Relaxed structures: MnRh

In MnRh, every Mn atom was replaced by Ti, V or Nb. Each began in the structure of MnRh, and the atoms and the lattice relaxed within its symmetry.

MnRh (Pm-3m), spin-polarized, relaxed in optPBE-vdW (VASP):
{"group": "Pm-3m", "cell": {"a": 3.038}, "sites": [["Mn", "1a", 0, 0, 0], ["Rh", "1b", 0.5, 0.5, 0.5]]}

MnRh (Pm-3m), spin-polarized, relaxed in MS2 (GPAW):
{"group": "Pm-3m", "cell": {"a": 3.015}, "sites": [["Mn", "1a", 0, 0, 0], ["Rh", "1b", 0.5, 0.5, 0.5]]}

TiRh (Pm-3m), unstable to distortion according to a learned potential, relaxed in optPBE-vdW (VASP):
{"group": "Pm-3m", "cell": {"a": 3.115}, "sites": [["Rh", "1b", 0.5, 0.5, 0.5], ["Ti", "1a", 0, 0, 0]]}

TiRh (Pm-3m), unstable to distortion according to a learned potential, relaxed in MS2 (GPAW):
{"group": "Pm-3m", "cell": {"a": 3.091}, "sites": [["Rh", "1b", 0.5, 0.5, 0.5], ["Ti", "1a", 0, 0, 0]]}

TiRh (Pm-3m), unstable to distortion according to a learned potential, relaxed in HSE06 (our DFT code):
{"group": "Pm-3m", "cell": {"a": 3.081}, "sites": [["Rh", "1b", 0.5, 0.5, 0.5], ["Ti", "1a", 0, 0, 0]]}

VRh (Pm-3m), spin-polarized, unstable to distortion according to a learned potential, relaxed in optPBE-vdW (VASP):
{"group": "Pm-3m", "cell": {"a": 3.049}, "sites": [["Rh", "1b", 0.5, 0.5, 0.5], ["V", "1a", 0, 0, 0]]}

VRh (Pm-3m), spin-polarized, unstable to distortion according to a learned potential, relaxed in LDA (GPAW):
{"group": "Pm-3m", "cell": {"a": 2.982}, "sites": [["Rh", "1b", 0.5, 0.5, 0.5], ["V", "1a", 0, 0, 0]]}

VRh (Pm-3m), spin-polarized, unstable to distortion according to a learned potential, relaxed in MS2 (GPAW):
{"group": "Pm-3m", "cell": {"a": 3.037}, "sites": [["Rh", "1b", 0.5, 0.5, 0.5], ["V", "1a", 0, 0, 0]]}

NbRh (Pm-3m), unstable to distortion according to a learned potential, relaxed in r2SCAN (our DFT code):
{"group": "Pm-3m", "cell": {"a": 3.177}, "sites": [["Nb", "1a", 0, 0, 0], ["Rh", "1b", 0.5, 0.5, 0.5]]}

NbRh (Pm-3m), unstable to distortion according to a learned potential, relaxed in PBEsol (VASP):
{"group": "Pm-3m", "cell": {"a": 3.155}, "sites": [["Nb", "1a", 0, 0, 0], ["Rh", "1b", 0.5, 0.5, 0.5]]}

NbRh (Pm-3m), unstable to distortion according to a learned potential, relaxed in optPBE-vdW (VASP):
{"group": "Pm-3m", "cell": {"a": 3.2}, "sites": [["Nb", "1a", 0, 0, 0], ["Rh", "1b", 0.5, 0.5, 0.5]]}

NbRh (Pm-3m), unstable to distortion according to a learned potential, relaxed in LDA (GPAW):
{"group": "Pm-3m", "cell": {"a": 3.135}, "sites": [["Nb", "1a", 0, 0, 0], ["Rh", "1b", 0.5, 0.5, 0.5]]}

NbRh (Pm-3m), unstable to distortion according to a learned potential, relaxed in MS2 (GPAW):
{"group": "Pm-3m", "cell": {"a": 3.169}, "sites": [["Nb", "1a", 0, 0, 0], ["Rh", "1b", 0.5, 0.5, 0.5]]}

NbRh (Pm-3m), unstable to distortion according to a learned potential, relaxed in HSE06 (our DFT code):
{"group": "Pm-3m", "cell": {"a": 3.164}, "sites": [["Nb", "1a", 0, 0, 0], ["Rh", "1b", 0.5, 0.5, 0.5]]}

NbRh (Pm-3m), held on the lattice of MnRh, relaxed in r2SCAN (our DFT code):
{"group": "Pm-3m", "cell": {"a": 3.022}, "sites": [["Nb", "1a", 0, 0, 0], ["Rh", "1b", 0.5, 0.5, 0.5]]}

NbRh (Pm-3m), held on the lattice of MnRh, relaxed in PBEsol (VASP):
{"group": "Pm-3m", "cell": {"a": 2.988}, "sites": [["Nb", "1a", 0, 0, 0], ["Rh", "1b", 0.5, 0.5, 0.5]]}

NbRh (Pm-3m), held on the lattice of MnRh, relaxed in optPBE-vdW (VASP):
{"group": "Pm-3m", "cell": {"a": 3.038}, "sites": [["Nb", "1a", 0, 0, 0], ["Rh", "1b", 0.5, 0.5, 0.5]]}

NbRh (Pm-3m), held on the lattice of MnRh, relaxed in LDA (GPAW):
{"group": "Pm-3m", "cell": {"a": 2.959}, "sites": [["Nb", "1a", 0, 0, 0], ["Rh", "1b", 0.5, 0.5, 0.5]]}

NbRh (Pm-3m), held on the lattice of MnRh, relaxed in MS2 (GPAW):
{"group": "Pm-3m", "cell": {"a": 3.015}, "sites": [["Nb", "1a", 0, 0, 0], ["Rh", "1b", 0.5, 0.5, 0.5]]}

NbRh (Pm-3m), held on the lattice of MnRh, relaxed in HSE06 (our DFT code):
{"group": "Pm-3m", "cell": {"a": 3.085}, "sites": [["Nb", "1a", 0, 0, 0], ["Rh", "1b", 0.5, 0.5, 0.5]]}
